Relaxed structures from a DFT study of C on Al's site in AlSb (F-43m)

They can include metastable forms and reference structures, such as a clean host or a free molecule. Learned potentials proposed many of the starting structures, and made any amorphous part.

A periodic cell (Al26CSb27, charge +1), relaxed in r2SCAN+rVV10 with forces of up to 0.14 eV/Å left:
54
Lattice="9.2372 0 -9.2372 0 9.2372 -9.2372 9.2372 9.2372 0" pbc="T T T"
Sb 10.585 10.59 -17.124
Sb 17.13 17.126 -17.13
Sb 13.858 13.859 -16.937
Al 12.323 15.399 -15.389
Sb 13.857 10.781 -13.854
Sb 10.776 13.859 -13.853
Sb 16.937 13.858 -13.856
Sb 13.857 16.957 -13.855
Sb 10.78 7.699 -13.84
Sb 7.699 10.778 -13.837
Al 9.238 9.233 -12.303
Al 12.315 12.317 -12.312
Al 15.39 15.397 -12.32
Sb 10.778 4.64 -10.776
Sb 7.692 7.696 -10.778
Sb 13.843 7.696 -10.781
Sb 4.637 10.779 -10.773
Sb 10.778 10.778 -10.777
Sb 7.7 13.845 -10.774
Sb 13.854 13.858 -10.772
Sb 17.126 10.588 -10.587
Sb 10.582 17.126 -10.58
Al 6.206 3.035 -9.193
Al 3.045 6.197 -9.201
Al 9.238 6.172 -9.236
Al 6.169 9.234 -9.233
Al 12.306 9.232 -9.24
Al 9.238 12.305 -9.235
C 9.237 18.466 -9.237
Sb 7.697 4.64 -7.696
Sb 4.633 7.698 -7.692
Sb 10.781 7.696 -7.693
Sb 7.697 10.778 -7.695
Sb 13.837 10.778 -7.7
Sb 10.775 13.847 -7.699
Al 6.205 0.044 -6.204
Al 9.193 3.039 -6.201
Al 3.082 3.085 -6.155
Al 0.035 6.197 -6.192
Al 3.04 9.204 -6.195
Al 9.235 9.232 -6.167
Al 6.161 12.318 -6.159
Al 6.149 6.15 -6.148
Sb 4.618 4.612 -4.618
Sb 7.694 7.695 -4.632
Sb 10.775 10.777 -4.635
Al 6.156 3.086 -3.081
Al 3.088 6.151 -3.088
Al 3.034 0.044 -3.031
Al 0.045 3.038 -3.033
Al 9.204 6.194 -3.043
Al 6.196 9.202 -3.042
Al 3.033 3.036 -0.042
Al 6.194 6.194 -0.034

A periodic cell (Al26CSb27, charge -1), relaxed in r2SCAN+rVV10 with forces of up to 0.13 eV/Å left:
54
Lattice="9.2372 0 -9.2372 0 9.2372 -9.2372 9.2372 9.2372 0" pbc="T T T"
Al 15.448 15.459 -18.428
Sb 10.573 10.612 -17.165
Sb 17.067 17.133 -17.061
Sb 13.839 13.838 -16.964
Al 15.386 12.326 -15.39
Al 12.323 15.38 -15.402
Al 18.427 15.456 -15.447
Al 15.426 18.441 -15.43
Sb 10.77 7.705 -13.876
Sb 13.859 10.746 -13.87
Sb 7.685 10.789 -13.87
Sb 10.762 13.836 -13.888
Sb 13.861 16.927 -13.862
Sb 16.957 13.842 -13.844
Al 12.327 6.19 -12.323
Al 9.242 9.258 -12.333
Al 12.337 12.323 -12.342
Al 15.402 15.384 -12.323
Al 9.303 15.461 -12.278
Al 12.302 18.447 -12.297
Al 15.474 9.263 -12.249
Sb 10.786 4.642 -10.79
Sb 7.702 7.714 -10.79
Sb 13.875 7.711 -10.769
Sb 4.629 10.792 -10.805
Sb 10.785 10.795 -10.785
Sb 13.882 13.839 -10.771
Sb 7.716 13.905 -10.778
Sb 10.677 17.133 -10.655
Sb 17.149 10.631 -10.573
Al 12.287 15.457 -9.297
C 9.237 18.435 -9.257
Al 6.229 3.025 -9.244
Al 9.245 6.176 -9.243
Al 6.162 9.258 -9.247
Al 12.331 9.259 -9.239
Al 9.248 12.344 -9.244
Sb 7.7 4.639 -7.703
Sb 4.62 7.707 -7.718
Sb 10.79 7.715 -7.699
Sb 7.707 10.798 -7.703
Sb 13.868 10.793 -7.686
Sb 10.78 13.903 -7.712
Al 9.236 3.015 -6.241
Al 3.08 3.114 -6.17
Al 6.171 6.19 -6.161
Al 3.01 9.251 -6.244
Al 9.251 9.259 -6.156
Sb 4.629 4.649 -4.626
Sb 7.721 7.713 -4.61
Sb 10.802 10.793 -4.617
Al 6.179 3.116 -3.08
Al 0.006 3.027 -3.019
Al 3.018 3.019 -0.022

A periodic cell (Al26CSb27, charge -3), relaxed in r2SCAN+rVV10 with forces of up to 0.18 eV/Å left:
54
Lattice="9.2372 0 -9.2372 0 9.2372 -9.2372 9.2372 9.2372 0" pbc="T T T"
Al 12.227 12.259 -18.414
Al 15.315 15.288 -18.401
Sb 16.913 17.102 -17.303
Sb 10.687 10.612 -17.023
Sb 13.834 13.723 -16.858
Al 9.302 12.263 -15.481
Al 18.382 15.606 -15.543
Al 12.336 15.354 -15.373
Al 12.45 9.498 -15.268
Al 15.404 12.253 -15.234
Sb 10.795 7.778 -13.925
Sb 7.668 10.782 -13.924
Sb 10.854 13.726 -13.87
Sb 16.976 13.954 -13.88
Sb 13.843 16.982 -13.87
Sb 14.23 10.597 -13.483
Al 12.276 6.206 -12.35
Al 9.233 9.268 -12.358
Al 9.316 15.292 -12.383
Al 6.144 6.192 -12.332
Al 12.48 12.251 -12.306
Al 18.408 12.283 -12.284
Sb 10.788 4.627 -10.804
Sb 7.693 7.739 -10.784
Sb 4.549 10.778 -10.808
Sb 10.784 10.796 -10.789
Sb 7.646 13.848 -10.825
Sb 10.413 17.105 -10.782
Sb 13.849 7.636 -10.734
Sb 13.836 13.952 -10.735
Sb 17.546 10.876 -10.156
Al 9.213 6.137 -9.262
Al 9.212 12.343 -9.26
Al 15.422 12.283 -9.298
Al 12.176 15.603 -9.333
Al 12.299 9.21 -9.247
Al 6.117 9.265 -9.244
Sb 10.721 13.965 -7.756
Sb 7.673 4.627 -7.686
Sb 10.773 7.657 -7.7
Sb 4.557 7.771 -7.679
Sb 7.683 10.794 -7.691
Sb 13.811 10.809 -7.729
Al 15.414 9.192 -6.28
Al 6.129 6.201 -6.196
Al 9.224 9.208 -6.173
Al 12.245 12.377 -6.221
Sb 4.578 4.645 -4.658
Sb 10.74 10.804 -4.655
Sb 7.744 7.631 -4.619
Al 6.107 3.056 -3.129
Al 12.192 9.184 -3.057
Al 6.825 8.895 -2.412
C 8.28 8.633 -0.957

A periodic cell (Al26CSb27, charge -3, net moment 2 μB), relaxed in r2SCAN+rVV10 with forces of up to 0.17 eV/Å left:
54
Lattice="9.2372 0 -9.2372 0 9.2372 -9.2372 9.2372 9.2372 0" pbc="T T T"
Al 15.3 15.23 -18.398
Sb 16.946 16.948 -17.205
Sb 10.564 10.559 -17.141
Sb 13.765 13.711 -16.885
Al 9.237 6.29 -15.488
Al 12.366 9.576 -15.353
Al 12.316 15.384 -15.401
Al 15.328 12.248 -15.274
Sb 10.822 7.799 -13.919
Sb 7.677 10.788 -13.939
Sb 10.833 13.724 -13.935
Sb 16.906 13.983 -13.944
Sb 13.814 17.039 -13.912
Sb 14.15 10.592 -13.567
Al 9.229 9.268 -12.366
Al 12.445 12.249 -12.388
Al 9.332 15.242 -12.382
Al 15.346 15.478 -12.372
Al 9.158 3.205 -12.328
Al 12.343 6.266 -12.328
Sb 10.801 4.699 -10.81
Sb 7.676 7.745 -10.804
Sb 4.54 10.781 -10.797
Sb 10.785 10.805 -10.812
Sb 7.655 13.816 -10.817
Sb 13.767 13.992 -10.81
Sb 13.926 7.684 -10.696
Sb 10.492 16.974 -10.723
Sb 17.239 10.994 -10.462
Al 6.142 3.216 -9.319
Al 9.221 6.194 -9.258
Al 9.219 12.321 -9.254
Al 12.157 2.998 -9.201
Al 2.988 6.296 -9.233
Al 6.117 9.265 -9.245
Al 12.332 9.265 -9.249
Sb 13.859 10.867 -7.751
Sb 7.669 4.702 -7.675
Sb 10.773 7.733 -7.702
Sb 7.671 10.798 -7.685
Sb 10.761 13.885 -7.713
Sb 4.569 7.795 -7.648
Al 9.28 3.012 -6.311
Al 15.419 9.224 -6.308
Al 3.069 3.113 -6.163
Al 6.159 6.267 -6.123
Al 9.232 9.263 -6.131
Sb 4.614 4.669 -4.625
Sb 10.735 10.857 -4.603
Sb 7.789 7.679 -4.533
Al 6.117 3.037 -3.119
Al 12.176 9.201 -3.047
Al 7.101 8.697 -2.128
C 8.439 8.068 -0.769

A periodic cell (Al26CSb27, charge -2, net moment 1 μB), relaxed in r2SCAN+rVV10 with forces of up to 0.15 eV/Å left:
54
Lattice="9.2372 0 -9.2372 0 9.2372 -9.2372 9.2372 9.2372 0" pbc="T T T"
Al 12.238 12.282 -18.417
Sb 16.904 17.074 -17.31
Sb 10.678 10.648 -17.032
Sb 13.845 13.733 -16.848
Al 9.297 12.286 -15.471
Al 18.414 15.573 -15.536
Al 12.331 15.362 -15.379
Al 12.43 9.486 -15.285
Al 15.398 12.236 -15.242
Sb 10.789 7.784 -13.93
Sb 7.675 10.786 -13.926
Sb 10.865 13.734 -13.862
Sb 16.967 13.929 -13.876
Sb 13.842 16.979 -13.872
Sb 14.209 10.586 -13.504
Al 12.291 6.224 -12.364
Al 9.225 9.263 -12.358
Al 9.29 15.269 -12.394
Al 9.232 3.059 -12.283
Al 6.146 6.186 -12.33
Al 12.471 12.235 -12.313
Sb 10.807 4.657 -10.797
Sb 7.689 7.736 -10.787
Sb 4.549 10.782 -10.798
Sb 10.777 10.788 -10.796
Sb 7.642 13.825 -10.833
Sb 10.405 17.08 -10.794
Sb 13.859 7.646 -10.732
Sb 13.837 13.93 -10.745
Sb 17.552 10.879 -10.15
Al 9.212 6.15 -9.261
Al 12.293 9.213 -9.252
Al 9.206 12.325 -9.268
Al 12.18 15.573 -9.299
Al 6.185 3.06 -9.24
Al 6.119 9.261 -9.248
Al 6.071 15.266 -9.193
Sb 10.719 13.933 -7.757
Sb 7.676 4.656 -7.666
Sb 10.772 7.664 -7.7
Sb 4.549 7.78 -7.684
Sb 7.68 10.786 -7.696
Sb 13.797 10.808 -7.728
Al 15.408 9.228 -6.282
Al 6.114 6.223 -6.179
Al 9.221 9.211 -6.177
Al 12.257 12.384 -6.212
Sb 4.584 4.649 -4.652
Sb 10.745 10.805 -4.67
Sb 7.746 7.642 -4.609
Al 6.1 3.045 -3.135
Al 12.195 9.221 -3.062
Al 6.833 8.891 -2.402
C 8.283 8.627 -0.948

A periodic cell (Al26CSb27, net moment 1 μB), relaxed in r2SCAN+rVV10 with forces of up to 0.12 eV/Å left:
54
Lattice="9.2372 0 -9.2372 0 9.2372 -9.2372 9.2372 9.2372 0" pbc="T T T"
Al 15.443 15.447 -18.456
Sb 10.581 10.602 -17.132
Sb 17.094 17.134 -17.081
Sb 13.851 13.847 -16.941
Al 9.227 6.208 -15.433
Al 6.195 9.24 -15.425
Al 15.394 12.319 -15.384
Al 12.324 15.388 -15.387
Sb 10.776 7.699 -13.852
Sb 13.859 10.763 -13.851
Sb 10.771 13.847 -13.858
Sb 7.693 10.782 -13.846
Sb 16.947 13.848 -13.841
Sb 13.86 16.938 -13.849
Al 6.161 6.152 -12.312
Al 3.051 9.241 -12.275
Al 9.242 9.244 -12.311
Al 12.328 12.32 -12.316
Al 9.257 15.447 -12.266
Sb 10.783 4.636 -10.774
Sb 7.699 7.705 -10.774
Sb 13.859 7.701 -10.765
Sb 4.633 10.783 -10.782
Sb 10.781 10.787 -10.772
Sb 13.871 13.848 -10.761
Sb 7.704 13.874 -10.769
Sb 17.139 10.609 -10.57
Sb 10.634 17.134 -10.611
Al 6.217 3.028 -9.208
Al 3.044 6.208 -9.243
Al 9.243 6.17 -9.232
Al 6.164 9.244 -9.23
Al 12.319 9.244 -9.232
Al 9.24 12.325 -9.233
C 9.238 18.458 -9.236
Sb 7.7 4.636 -7.691
Sb 4.625 7.698 -7.696
Sb 10.786 7.703 -7.689
Sb 7.703 10.786 -7.691
Sb 13.853 10.783 -7.685
Sb 10.777 13.873 -7.697
Al 9.217 3.028 -6.208
Al 3.078 3.095 -6.155
Al 3.028 9.225 -6.21
Al 9.242 9.242 -6.153
Al 6.161 6.166 -6.146
Sb 4.621 4.627 -4.615
Sb 7.708 7.701 -4.61
Sb 10.788 10.782 -4.616
Al 6.166 3.098 -3.074
Al 3.088 6.167 -3.078
Al 0.026 3.03 -3.018
Al 6.218 9.23 -3.016
Al 3.03 3.026 -0.022

A periodic cell (Al63CSb64, charge +1), relaxed in r2SCAN+rVV10:
128
Lattice="-12.3163 0 12.3163 0 12.3163 12.3163 -12.3163 12.3163 0" pbc="T T T"
Al -3.02 3.019 0.039
Al -6.158 6.159 0.002
Al -9.294 9.293 0.037
Al -3.017 0.038 3.017
Al -0.039 3.02 3.02
Al -12.28 9.293 3.023
Al -9.293 12.279 3.024
Al -6.163 3.085 3.086
Al -9.23 6.151 3.086
Al -3.086 6.163 3.086
Al -6.153 9.228 3.087
Sb -4.62 4.62 4.62
Sb -7.697 7.696 4.62
Sb -10.773 10.773 4.632
Sb -13.857 13.858 4.633
Al -9.23 3.085 6.153
Al -3.086 3.085 6.163
Al -12.314 6.159 6.159
Al -6.158 6.156 6.158
Al -0.002 6.159 6.157
Al -15.394 9.241 6.151
Al -9.23 9.228 6.164
Al -3.087 9.228 6.152
Al -12.315 12.315 6.166
Al -6.158 12.311 6.158
Al -9.241 15.394 6.153
Sb -7.697 4.62 7.697
Sb -10.779 7.7 7.7
Sb -4.62 7.695 7.696
Sb -13.858 10.776 7.697
Sb -7.7 10.779 7.7
Sb -16.935 13.854 7.698
Sb -10.774 13.859 7.698
Sb -13.854 16.934 7.699
Al -6.153 3.085 9.23
Al -9.231 6.163 9.23
Al -3.087 6.151 9.23
Al -18.482 9.241 9.239
Al -12.317 9.239 9.239
Al -6.164 9.228 9.229
Al -15.394 12.316 9.239
Al -9.239 12.316 9.239
Al -12.317 15.393 9.239
Al -6.153 15.394 9.24
Al -9.24 18.479 9.24
Al -9.3 0.038 9.3
Al -12.278 3.019 9.296
Al -0.037 9.293 9.293
Al -3.023 12.279 9.293
Sb -10.776 4.634 10.775
Sb -13.86 7.699 10.774
Sb -7.7 7.7 10.779
Sb -16.936 10.776 10.775
Sb -10.777 10.777 10.777
Sb -4.633 10.774 10.772
Sb -20 13.858 10.776
Sb -13.856 13.856 10.777
Sb -7.698 13.859 10.774
Sb -16.934 16.934 10.779
Sb -10.775 16.935 10.775
Sb -13.859 20 10.774
Al -9.298 3.02 12.277
Al -12.317 6.169 12.316
Al -6.159 6.159 12.315
Al -15.394 9.239 12.316
Al -9.239 9.239 12.317
Al -3.023 9.293 12.279
Al -18.467 12.315 12.318
Al -12.316 12.316 12.316
Al -6.167 12.315 12.314
Al -15.394 15.393 12.316
Al -9.239 15.393 12.316
Al -12.316 18.466 12.316
C -12.316 24.629 12.317
Sb -23.287 13.66 13.662
Sb -13.656 23.287 13.656
Sb -20.051 16.898 13.847
Sb -16.896 20.053 13.849
Sb -13.857 4.634 13.857
Sb -16.933 7.7 13.854
Sb -10.774 7.699 13.859
Sb -20.001 10.774 13.86
Sb -13.856 10.777 13.856
Sb -7.697 10.776 13.858
Sb -16.935 13.859 13.859
Sb -10.777 13.856 13.856
Sb -4.634 13.857 13.857
Sb -13.858 16.935 13.857
Sb -7.699 16.933 13.854
Sb -10.774 20 13.859
Al -12.316 9.239 15.393
Al -6.151 9.241 15.393
Al -15.393 12.316 15.393
Al -9.239 12.316 15.394
Al -18.481 15.394 15.392
Al -12.316 15.393 15.393
Al -21.556 18.467 15.393
Al -15.393 18.479 15.392
Sb -13.854 7.7 16.932
Sb -16.933 10.778 16.932
Sb -10.775 10.776 16.935
Sb -20.051 13.851 16.898
Sb -13.859 13.859 16.934
Sb -7.698 13.854 16.934
Sb -23.102 16.899 16.898
Sb -16.936 16.938 16.935
Sb -10.779 16.933 16.934
Sb -20.013 20.015 16.936
Sb -13.851 20.053 16.896
Sb -16.895 23.105 16.894
Al -9.239 9.241 18.482
Al -12.318 12.315 18.466
Al -15.393 15.394 18.48
Al -18.475 18.476 18.474
Al -18.475 24.63 18.475
Sb -13.86 10.774 20
Sb -16.899 13.851 20.05
Sb -10.776 13.857 20
Sb -20.014 16.938 20.013
Sb -13.848 16.899 20.05
Sb -16.937 20.015 20.013
Sb -23.099 20.052 20.053
Sb -20.055 23.105 20.055
Al -15.393 18.467 21.555
Sb -16.899 16.898 23.102
Sb -20.053 20.053 23.099
Sb -13.662 13.659 23.287
Sb -23.294 23.287 23.294

A periodic cell (Al63CSb64, charge -1), relaxed in r2SCAN+rVV10 with forces of up to 0.11 eV/Å left:
128
Lattice="-12.3163 0 12.3163 0 12.3163 12.3163 -12.3163 12.3163 0" pbc="T T T"
Al -3.077 6.155 3.075
Sb -4.621 4.621 4.619
Sb -7.7 7.702 4.614
Sb -10.787 10.773 4.601
Sb -13.862 13.848 4.603
Al -9.246 9.244 6.147
Al -12.322 12.312 6.145
Al -9.237 15.38 6.141
Al -3.075 3.074 6.151
Al -6.158 6.166 6.158
Sb -7.696 4.62 7.695
Sb -10.779 7.694 7.69
Sb -4.616 7.703 7.699
Sb -13.861 10.768 7.689
Sb -7.698 10.772 7.695
Sb -10.781 13.849 7.691
Sb -16.937 13.852 7.692
Sb -13.857 16.937 7.697
Al -9.241 6.155 9.238
Al -12.322 9.23 9.233
Al -6.152 9.243 9.244
Al -15.398 12.308 9.233
Al -9.238 12.314 9.234
Al -18.478 15.39 9.239
Al -12.314 15.394 9.234
Al -6.144 15.38 9.237
Al -15.387 18.487 9.244
Sb -10.773 4.605 10.772
Sb -13.857 7.684 10.775
Sb -7.694 7.692 10.777
Sb -16.94 10.768 10.771
Sb -10.777 10.77 10.774
Sb -4.608 10.773 10.785
Sb -20.027 13.849 10.769
Sb -7.696 13.849 10.779
Sb -13.858 13.853 10.773
Sb -16.933 16.936 10.774
Sb -10.776 16.936 10.775
Sb -13.85 20.031 10.781
C -12.317 0.005 12.316
Al -12.317 6.14 12.315
Al -15.397 9.23 12.311
Al -9.237 9.23 12.319
Al -18.484 12.313 12.309
Al -12.317 12.312 12.315
Al -6.15 12.313 12.321
Al -21.627 15.317 12.327
Al -15.397 15.393 12.317
Al -9.236 15.395 12.313
Al -18.476 18.466 12.329
Al -12.316 18.482 12.315
Al -15.329 21.618 12.342
Sb -23.264 13.68 13.684
Sb -13.696 23.253 13.695
Sb -20.027 10.773 13.844
Sb -20.042 16.892 13.838
Sb -16.907 20.03 13.843
Sb -10.782 20.031 13.847
Sb -13.86 4.605 13.857
Sb -16.941 7.694 13.854
Sb -10.777 7.684 13.856
Sb -13.857 10.77 13.855
Sb -7.694 10.768 13.859
Sb -16.938 13.849 13.852
Sb -4.607 13.849 13.861
Sb -10.776 13.853 13.856
Sb -13.855 16.935 13.854
Sb -7.7 16.937 13.857
Al -21.627 12.321 15.319
Al -24.621 15.317 15.32
Al -12.345 21.615 15.327
Al -15.335 24.598 15.332
Al -18.482 9.245 15.386
Al -12.313 9.231 15.397
Al -15.396 12.315 15.395
Al -9.236 12.31 15.397
Al -18.491 15.381 15.394
Al -12.319 15.394 15.397
Al -6.154 15.391 15.391
Al -21.558 18.442 15.391
Al -15.401 18.472 15.399
Al -9.246 18.488 15.386
Al -18.467 21.536 15.397
Sb -13.855 7.693 16.939
Sb -16.935 10.773 16.935
Sb -10.773 10.769 16.941
Sb -20.046 13.827 16.902
Sb -13.853 13.849 16.938
Sb -7.695 13.852 16.938
Sb -23.11 16.89 16.906
Sb -16.935 16.914 16.934
Sb -10.775 16.937 16.933
Sb -20.018 19.993 16.93
Sb -13.845 20.029 16.905
Sb -16.913 23.091 16.91
Al -15.386 9.244 18.481
Al -18.475 12.32 18.474
Al -12.311 12.314 18.486
Al -15.396 15.381 18.49
Al -9.241 15.391 18.479
Al -24.619 18.466 18.471
Al -18.474 18.456 18.473
Al -12.331 18.466 18.475
Al -21.551 21.537 18.482
Al -15.399 21.536 18.464
Al -18.475 24.61 18.474
Sb -13.847 10.774 20.028
Sb -16.904 13.828 20.045
Sb -10.77 13.849 20.028
Sb -20.014 16.914 20.012
Sb -13.84 16.892 20.041
Sb -23.105 20.03 20.041
Sb -16.931 19.993 20.016
Sb -20.038 23.091 20.037
Al -21.548 18.473 21.547
Al -18.483 21.536 21.55
Al -15.322 12.321 21.629
Al -12.329 15.318 21.626
Al -15.393 18.443 21.556
Al -24.605 21.618 21.619
Al -21.616 24.598 21.616
Sb -16.908 16.891 23.108
Sb -20.041 20.029 23.103
Sb -13.684 13.68 23.263
Sb -23.254 23.254 23.253
Al -15.324 15.317 24.619
Al -18.473 18.465 24.618
Al -21.62 21.617 24.603

A periodic cell (Al63CSb64, net moment 1 μB), relaxed in r2SCAN+rVV10:
128
Lattice="-12.3163 0 12.3163 0 12.3163 12.3163 -12.3163 12.3163 0" pbc="T T T"
Al -3.014 3.012 0.016
Al -9.3 9.3 0.007
Al -3.017 0.005 3.015
Al -0.014 3.013 3.013
Al -12.31 9.299 3.017
Al -9.303 12.303 3.013
Al -6.162 3.083 3.082
Al -9.239 6.164 3.078
Al -3.083 6.162 3.083
Al -6.16 9.238 3.079
Sb -4.621 4.622 4.62
Sb -7.698 7.7 4.618
Sb -10.781 10.777 4.619
Sb -13.861 13.856 4.619
Al -9.239 15.387 6.149
Al -9.235 3.083 6.157
Al -3.081 3.083 6.159
Al -6.159 6.162 6.158
Al -9.238 9.239 6.156
Al -3.079 9.238 6.16
Al -12.32 12.316 6.157
Sb -7.696 4.622 7.696
Sb -10.78 7.697 7.694
Sb -4.62 7.7 7.698
Sb -13.859 10.773 7.694
Sb -7.698 10.778 7.697
Sb -16.935 13.852 7.696
Sb -10.778 13.854 7.697
Sb -13.854 16.937 7.699
Al -6.156 3.083 9.235
Al -9.234 6.163 9.234
Al -3.078 6.164 9.238
Al -12.319 9.236 9.236
Al -6.158 9.238 9.238
Al -15.395 12.313 9.237
Al -9.239 12.315 9.238
Al -12.315 15.394 9.238
Al -6.148 15.387 9.24
Al -9.3 0.005 9.302
Al -12.302 3.013 9.303
Al -0.006 9.3 9.3
Al -3.013 12.302 9.304
Sb -10.773 4.623 10.773
Sb -13.857 7.694 10.776
Sb -7.695 7.697 10.78
Sb -16.938 10.773 10.773
Sb -10.777 10.774 10.777
Sb -4.62 10.776 10.78
Sb -20.011 13.856 10.772
Sb -13.856 13.855 10.777
Sb -7.699 13.854 10.777
Sb -16.932 16.937 10.778
Sb -10.776 16.936 10.776
Sb -13.853 20.016 10.78
C -12.318 0.009 12.316
Al -9.303 3.013 12.303
Al -12.316 6.156 12.316
Al -15.396 9.236 12.314
Al -9.237 9.236 12.319
Al -3.017 9.3 12.31
Al -18.474 12.316 12.314
Al -12.317 12.314 12.316
Al -6.159 12.316 12.318
Al -15.394 15.394 12.317
Al -9.239 15.395 12.316
Al -18.476 18.471 12.324
Al -12.317 18.473 12.317
Sb -23.275 13.672 13.674
Sb -13.676 23.269 13.676
Sb -20.047 16.894 13.844
Sb -16.902 20.043 13.845
Sb -13.86 4.623 13.859
Sb -16.938 7.697 13.853
Sb -10.776 7.694 13.857
Sb -20.012 10.776 13.852
Sb -13.856 10.774 13.856
Sb -7.695 10.773 13.859
Sb -16.934 13.854 13.856
Sb -10.777 13.855 13.856
Sb -4.623 13.856 13.861
Sb -13.857 16.936 13.857
Sb -7.7 16.938 13.854
Sb -10.78 20.016 13.853
Al -12.314 9.236 15.396
Al -15.394 12.316 15.395
Al -9.238 12.313 15.396
Al -18.484 15.387 15.394
Al -12.318 15.394 15.395
Al -21.558 18.457 15.391
Al -15.397 18.478 15.397
Al -18.468 21.548 15.396
Sb -13.853 7.697 16.939
Sb -16.935 10.777 16.935
Sb -10.774 10.773 16.939
Sb -20.049 13.84 16.901
Sb -13.855 13.854 16.937
Sb -7.697 13.852 16.937
Sb -23.105 16.894 16.902
Sb -16.935 16.925 16.936
Sb -10.779 16.937 16.933
Sb -20.016 20.003 16.933
Sb -13.846 20.042 16.901
Sb -16.902 23.098 16.902
Al -18.474 12.321 18.474
Al -12.313 12.316 18.476
Al -15.394 15.387 18.485
Al -24.624 18.471 18.474
Al -18.475 18.467 18.475
Al -12.325 18.471 18.476
Al -21.553 21.547 18.482
Al -15.396 21.547 18.467
Al -18.474 24.621 18.475
Sb -13.852 10.776 20.013
Sb -16.9 13.839 20.05
Sb -10.771 13.856 20.013
Sb -20.013 16.925 20.014
Sb -13.844 16.894 20.048
Sb -23.103 20.042 20.048
Sb -16.933 20.002 20.017
Sb -20.047 23.098 20.047
Al -21.552 18.477 21.553
Al -15.391 18.456 21.559
Al -18.482 21.547 21.554
Sb -16.901 16.893 23.106
Sb -20.048 20.042 23.104
Sb -13.674 13.673 23.276
Sb -23.274 23.27 23.274
Al -18.473 18.471 24.625

A periodic cell (Al26CSb27, charge +1), relaxed in HSE06:
54
Lattice="9.2372 0 -9.2372 0 9.2372 -9.2372 9.2372 9.2372 0" pbc="T T T"
Sb 10.576 10.582 -17.136
Sb 17.118 17.138 -17.119
Sb 13.866 13.864 -16.94
Al 15.396 12.318 -15.394
Al 12.321 15.394 -15.39
Sb 13.857 10.773 -13.854
Sb 16.942 13.864 -13.864
Sb 13.856 16.947 -13.855
Sb 10.78 7.701 -13.842
Sb 7.707 10.781 -13.841
Sb 10.771 13.864 -13.845
Al 9.24 9.234 -12.303
Al 12.317 12.318 -12.314
Al 15.391 15.393 -12.319
Sb 10.773 4.633 -10.772
Sb 7.694 7.696 -10.779
Sb 13.844 7.7 -10.781
Sb 4.632 10.779 -10.765
Sb 10.78 10.781 -10.779
Sb 7.696 13.839 -10.779
Sb 13.847 13.863 -10.768
Sb 17.135 10.584 -10.575
Sb 10.595 17.138 -10.59
Al 6.204 3.038 -9.201
Al 3.039 6.198 -9.195
Al 9.237 6.171 -9.236
Al 6.171 9.234 -9.232
Al 12.305 9.233 -9.24
Al 9.237 12.303 -9.236
C 9.236 18.449 -9.238
Sb 7.702 4.632 -7.699
Sb 4.63 7.703 -7.692
Sb 10.781 7.696 -7.693
Sb 7.696 10.781 -7.693
Sb 13.843 10.778 -7.707
Sb 10.778 13.839 -7.694
Al 6.195 0.048 -6.194
Al 9.205 3.038 -6.202
Al 3.086 3.077 -6.152
Al 0.039 6.199 -6.197
Al 6.153 6.15 -6.154
Al 3.036 9.206 -6.199
Al 9.234 9.233 -6.169
Sb 4.619 4.618 -4.618
Sb 7.694 7.699 -4.63
Sb 10.768 10.779 -4.632
Al 6.151 3.077 -3.084
Al 3.083 6.15 -3.083
Al 3.043 0.048 -3.041
Al 0.035 3.038 -3.033
Al 9.2 6.198 -3.037
Al 6.201 9.205 -3.037
Al 3.034 3.038 -0.033
Al 6.199 6.197 -0.039

A periodic cell (Al26CSb27, net moment 1 μB), relaxed in HSE06:
54
Lattice="9.2372 0 -9.2372 0 9.2372 -9.2372 9.2372 9.2372 0" pbc="T T T"
Al 15.443 15.447 -18.456
Sb 10.581 10.602 -17.132
Sb 17.094 17.134 -17.081
Sb 13.851 13.847 -16.941
Al 9.227 6.208 -15.433
Al 6.195 9.24 -15.425
Al 15.394 12.319 -15.384
Al 12.324 15.388 -15.387
Sb 10.776 7.699 -13.852
Sb 13.859 10.763 -13.851
Sb 10.771 13.847 -13.858
Sb 7.693 10.782 -13.846
Sb 16.947 13.848 -13.841
Sb 13.86 16.938 -13.849
Al 6.161 6.152 -12.312
Al 3.051 9.241 -12.275
Al 9.242 9.244 -12.311
Al 12.328 12.32 -12.316
Al 9.257 15.447 -12.266
Sb 10.783 4.636 -10.774
Sb 7.699 7.705 -10.774
Sb 13.859 7.701 -10.765
Sb 4.633 10.783 -10.782
Sb 10.781 10.787 -10.772
Sb 13.871 13.848 -10.761
Sb 7.704 13.874 -10.769
Sb 17.139 10.609 -10.57
Sb 10.634 17.134 -10.611
Al 6.217 3.028 -9.208
Al 3.044 6.208 -9.243
Al 9.243 6.17 -9.232
Al 6.164 9.244 -9.23
Al 12.319 9.244 -9.232
Al 9.24 12.325 -9.233
C 9.238 18.458 -9.236
Sb 7.7 4.636 -7.691
Sb 4.625 7.698 -7.696
Sb 10.786 7.703 -7.689
Sb 7.703 10.786 -7.691
Sb 13.853 10.783 -7.685
Sb 10.777 13.873 -7.697
Al 9.217 3.028 -6.208
Al 3.078 3.095 -6.155
Al 3.028 9.225 -6.21
Al 9.242 9.242 -6.153
Al 6.161 6.166 -6.146
Sb 4.621 4.627 -4.615
Sb 7.708 7.701 -4.61
Sb 10.788 10.782 -4.616
Al 6.166 3.098 -3.074
Al 3.088 6.167 -3.078
Al 0.026 3.03 -3.018
Al 6.218 9.23 -3.016
Al 3.03 3.026 -0.022
